Relaxed structures: ZrRuFeSi

In ZrRuFeSi, a fraction x of the Zr atoms was replaced by Hf. Every composition used one cell of 12 atoms with 3 of these sites, and the atoms and the lattice relaxed.

ZrRuFeSi (Imm2), relaxed in HSE06 (our DFT code):
{"group": "Imm2", "cell": {"a": 4.27, "b": 4.27, "c": 6.04}, "sites": [["Fe", "2b", 0, 0.5, 0.75], ["Ru", "2b", 0, 0.5, 0.25], ["Si", "2a", 0, 0, 0.5], ["Zr", "2a", 0, 0, 0]]}

ZrRuFeSi (started in Imm2), relaxed in PBEsol (our DFT code):
{"group": "F-43m", "cell": {"a": 6.022}, "sites": [["Fe", "4c", 0.25, 0.25, 0.25], ["Ru", "4d", 0.25, 0.25, 0.75], ["Si", "4a", 0, 0, 0], ["Zr", "4b", 0, 0, 0.5]]}

ZrRuFeSi (started in Imm2), relaxed in r2SCAN (our DFT code):
{"group": "F-43m", "cell": {"a": 6.053}, "sites": [["Fe", "4c", 0.25, 0.25, 0.25], ["Ru", "4d", 0.25, 0.25, 0.75], ["Si", "4a", 0, 0, 0], ["Zr", "4b", 0, 0, 0.5]]}

ZrRuFeSi (started in Imm2), relaxed in AM05 (VASP):
{"group": "F-43m", "cell": {"a": 6.013}, "sites": [["Fe", "4c", 0.25, 0.25, 0.25], ["Ru", "4d", 0.25, 0.25, 0.75], ["Si", "4a", 0, 0, 0], ["Zr", "4b", 0, 0, 0.5]]}

ZrRuFeSi (started in Imm2), relaxed in r2SCAN+rVV10 (our DFT code):
{"group": "F-43m", "cell": {"a": 6.039}, "sites": [["Fe", "4d", 0.25, 0.25, 0.75], ["Ru", "4c", 0.25, 0.25, 0.25], ["Si", "4b", 0, 0, 0.5], ["Zr", "4a", 0, 0, 0]]}

ZrRuFeSi (started in Imm2), relaxed in TM (VASP):
{"group": "F-43m", "cell": {"a": 6.041}, "sites": [["Fe", "4d", 0.25, 0.25, 0.75], ["Ru", "4c", 0.25, 0.25, 0.25], ["Si", "4b", 0, 0, 0.5], ["Zr", "4a", 0, 0, 0]]}

ZrRuFeSi (Imm2), relaxed in HISS (our DFT code):
{"group": "Imm2", "cell": {"a": 4.26, "b": 4.261, "c": 6.027}, "sites": [["Fe", "2b", 0, 0.5, 0.25], ["Ru", "2b", 0, 0.5, 0.75], ["Si", "2a", 0, 0, 0.5], ["Zr", "2a", 0, 0, 0]]}

HfZr2Ru3Fe3Si3 (Imm2), relaxed in PBEsol (our DFT code):
{"group": "Imm2", "cell": {"a": 4.252, "b": 12.757, "c": 6.013}, "sites": [["Fe", "2b", 0, 0.5, 0.7489], ["Fe", "4d", 0, 0.1662, 0.7506], ["Hf", "2a", 0, 0, 0.9999], ["Ru", "2b", 0, 0.5, 0.2509], ["Ru", "4d", 0, 0.1663, 0.2495], ["Si", "2a", 0, 0, 0.4999], ["Si", "4d", 0, 0.334, 0.5001], ["Zr", "4d", 0, 0.3333, 0.0001]]}

HfZr2Ru3Fe3Si3 (Imm2), relaxed in r2SCAN (our DFT code):
{"group": "Imm2", "cell": {"a": 4.272, "b": 12.817, "c": 6.042}, "sites": [["Fe", "2b", 0, 0.5, 0.7485], ["Fe", "4d", 0, 0.1661, 0.7508], ["Hf", "2a", 0, 0, 0.9999], ["Ru", "2b", 0, 0.5, 0.251], ["Ru", "4d", 0, 0.1662, 0.2495], ["Si", "2a", 0, 0, 0.4999], ["Si", "4d", 0, 0.3343, 0.5], ["Zr", "4d", 0, 0.3332, 0.0001]]}

HfZr2Ru3Fe3Si3 (Imm2), relaxed in AM05 (VASP):
{"group": "Imm2", "cell": {"a": 4.244, "b": 12.733, "c": 6.002}, "sites": [["Fe", "2b", 0, 0.5, 0.2514], ["Fe", "4d", 0, 0.1661, 0.2493], ["Hf", "2a", 0, 0, 0.0001], ["Ru", "2b", 0, 0.5, 0.7486], ["Ru", "4d", 0, 0.1661, 0.7507], ["Si", "2a", 0, 0, 0.5001], ["Si", "4d", 0, 0.334, 0.5], ["Zr", "4d", 0, 0.3333, 0.9999]]}

HfZr2Ru3Fe3Si3 (Imm2), relaxed in r2SCAN+rVV10 (our DFT code):
{"group": "Imm2", "cell": {"a": 4.262, "b": 12.787, "c": 6.028}, "sites": [["Fe", "2b", 0, 0.5, 0.7485], ["Fe", "4d", 0, 0.1661, 0.7508], ["Hf", "2a", 0, 0, 0.9999], ["Ru", "2b", 0, 0.5, 0.2511], ["Ru", "4d", 0, 0.1662, 0.2494], ["Si", "2a", 0, 0, 0.4999], ["Si", "4d", 0, 0.3343, 0.5], ["Zr", "4d", 0, 0.3333, 0.0001]]}

HfZr2Ru3Fe3Si3 (Imm2), relaxed in TM (VASP):
{"group": "Imm2", "cell": {"a": 4.262, "b": 12.787, "c": 6.028}, "sites": [["Fe", "2b", 0, 0.5, 0.7483], ["Fe", "4d", 0, 0.166, 0.7509], ["Hf", "2a", 0, 0, 0.9999], ["Ru", "2b", 0, 0.5, 0.2516], ["Ru", "4d", 0, 0.166, 0.2492], ["Si", "2a", 0, 0, 0.5], ["Si", "4d", 0, 0.3341, 0.5], ["Zr", "4d", 0, 0.3333, 0.0001]]}

HfZr2Ru3Fe3Si3 (Imm2), relaxed in HISS (our DFT code):
{"group": "Imm2", "cell": {"a": 4.255, "b": 12.761, "c": 6.018}, "sites": [["Fe", "2b", 0, 0.5, 0.7488], ["Fe", "4d", 0, 0.1662, 0.7506], ["Hf", "2a", 0, 0, 0.9999], ["Ru", "2b", 0, 0.5, 0.2506], ["Ru", "4d", 0, 0.1664, 0.2497], ["Si", "2a", 0, 0, 0.4998], ["Si", "4d", 0, 0.334, 0.5001], ["Zr", "4d", 0, 0.3333, 0]]}

Hf2ZrRu3Fe3Si3 (Imm2), relaxed in PBEsol (our DFT code):
{"group": "Imm2", "cell": {"a": 4.245, "b": 12.739, "c": 6.004}, "sites": [["Fe", "2b", 0, 0.5, 0.2489], ["Fe", "4d", 0, 0.1671, 0.2505], ["Hf", "4d", 0, 0.3334, 0], ["Ru", "2b", 0, 0.5, 0.7509], ["Ru", "4d", 0, 0.1671, 0.7496], ["Si", "2a", 0, 0, 0.4999], ["Si", "4d", 0, 0.3327, 0.5001], ["Zr", "2a", 0, 0, 0.9999]]}

Hf2ZrRu3Fe3Si3 (Imm2), relaxed in r2SCAN (our DFT code):
{"group": "Imm2", "cell": {"a": 4.264, "b": 12.794, "c": 6.031}, "sites": [["Fe", "2a", 0, 0, 0.7515], ["Fe", "4d", 0, 0.3328, 0.7493], ["Hf", "4d", 0, 0.1666, 0], ["Ru", "2a", 0, 0, 0.2489], ["Ru", "4d", 0, 0.3329, 0.2505], ["Si", "2b", 0, 0.5, 0.5001], ["Si", "4d", 0, 0.1676, 0.5], ["Zr", "2b", 0, 0.5, 0.0001]]}

Hf2ZrRu3Fe3Si3 (Imm2), relaxed in r2SCAN+rVV10 (our DFT code):
{"group": "Imm2", "cell": {"a": 4.254, "b": 12.763, "c": 6.016}, "sites": [["Fe", "2a", 0, 0, 0.7515], ["Fe", "4d", 0, 0.3328, 0.7493], ["Hf", "4d", 0, 0.1666, 0], ["Ru", "2a", 0, 0, 0.2489], ["Ru", "4d", 0, 0.3329, 0.2505], ["Si", "2b", 0, 0.5, 0.5001], ["Si", "4d", 0, 0.1676, 0.5], ["Zr", "2b", 0, 0.5, 0.0001]]}

Hf2ZrRu3Fe3Si3 (Imm2), relaxed in TM (VASP):
{"group": "Imm2", "cell": {"a": 4.253, "b": 12.76, "c": 6.015}, "sites": [["Fe", "2a", 0, 0, 0.7517], ["Fe", "4d", 0, 0.3327, 0.7492], ["Hf", "4d", 0, 0.1667, 0], ["Ru", "2a", 0, 0, 0.2484], ["Ru", "4d", 0, 0.3327, 0.2508], ["Si", "2b", 0, 0.5, 0.5], ["Si", "4d", 0, 0.1674, 0.5], ["Zr", "2b", 0, 0.5, 0.0001]]}

HfRuFeSi (Imm2), relaxed in HSE06 (our DFT code):
{"group": "Imm2", "cell": {"a": 4.254, "b": 4.254, "c": 6.017}, "sites": [["Fe", "2b", 0, 0.5, 0.25], ["Hf", "2a", 0, 0, 0], ["Ru", "2b", 0, 0.5, 0.75], ["Si", "2a", 0, 0, 0.5]]}

HfRuFeSi (started in Imm2), relaxed in PBEsol (our DFT code):
{"group": "F-43m", "cell": {"a": 5.996}, "sites": [["Fe", "4d", 0.25, 0.25, 0.75], ["Hf", "4b", 0, 0, 0.5], ["Ru", "4c", 0.25, 0.25, 0.25], ["Si", "4a", 0, 0, 0]]}

HfRuFeSi (started in Imm2), relaxed in r2SCAN (our DFT code):
{"group": "F-43m", "cell": {"a": 6.02}, "sites": [["Fe", "4d", 0.25, 0.25, 0.75], ["Hf", "4a", 0, 0, 0], ["Ru", "4c", 0.25, 0.25, 0.25], ["Si", "4b", 0, 0, 0.5]]}

HfRuFeSi (started in Imm2), relaxed in r2SCAN+rVV10 (our DFT code):
{"group": "F-43m", "cell": {"a": 6.005}, "sites": [["Fe", "4d", 0.25, 0.25, 0.75], ["Hf", "4a", 0, 0, 0], ["Ru", "4c", 0.25, 0.25, 0.25], ["Si", "4b", 0, 0, 0.5]]}

HfRuFeSi (started in Imm2), relaxed in TM (VASP):
{"group": "F-43m", "cell": {"a": 6.002}, "sites": [["Fe", "4d", 0.25, 0.25, 0.75], ["Hf", "4a", 0, 0, 0], ["Ru", "4c", 0.25, 0.25, 0.25], ["Si", "4b", 0, 0, 0.5]]}

HfRuFeSi (Imm2), relaxed in HISS (our DFT code):
{"group": "Imm2", "cell": {"a": 4.24, "b": 4.243, "c": 6.0}, "sites": [["Fe", "2b", 0, 0.5, 0.7501], ["Hf", "2a", 0, 0, 0], ["Ru", "2b", 0, 0.5, 0.25], ["Si", "2a", 0, 0, 0.5]]}
